Computed properties of In2Ga3SbAs4 (R3m)

This crystal was modelled from In2Ga3PAs4 (R3m; itself made from GaAs by substitution) by replacing P by Sb.

How was it computed?
PBEsol: plane-wave DFT (VASP), gave the structure
PET-MAD-S 1.6: machine-learned potential, relaxed for itself

Computing times, on virtual CPUs of a shared server
Method | k-points | One run
PBEsol (VASP) | 7×7×7 | 2.4 min on 4 CPUs
PET-MAD-S 1.6 | n/a | under 1 s on 1 CPU
One run is the wall time to compute the 10-atom cell from scratch, at fixed geometry with those k-points, plus any analysis of its bands, orbitals and charges, which differs between methods.

Where are the atoms?
The crystal is trigonal (R3m). Its primitive cell in POSCAR format:
In2Ga3SbAs4
1.0
2.0916 3.6227 0
-2.0916 3.6227 0
2.0916 1.2076 17.2186
Sb Ga As In
1 3 4 2
Direct
0.495 0.7525 0.2574
0.0067 0.9967 0.99
0.797 0.6015 0.8045
0.3927 0.8037 0.411
0.102 0.949 0.847
0.8919 0.554 0.6621
0.6977 0.1512 0.4535
0.3115 0.3443 0.0328
0.5954 0.2023 0.607
0.2102 0.3949 0.1847

What is known of its stability?
At 0 K, PET-MAD-S 1.6 finds no imaginary vibration in a supercell of 40 atoms.

What does the calculation predict?
Property | Method and value
Formation energy (eV/atom) | PBEsol gives −0.173, PET-MAD-S 1.6 gives −0.323
Volume per atom (Å³) | PBEsol gives 26.09, PET-MAD-S 1.6 gives 26.26
Bulk modulus (GPa) | PET-MAD-S 1.6 gives 55

It has no band gap in PBEsol. The tight-binding model GFN1-xTB has no result, as it failed a test of convergence.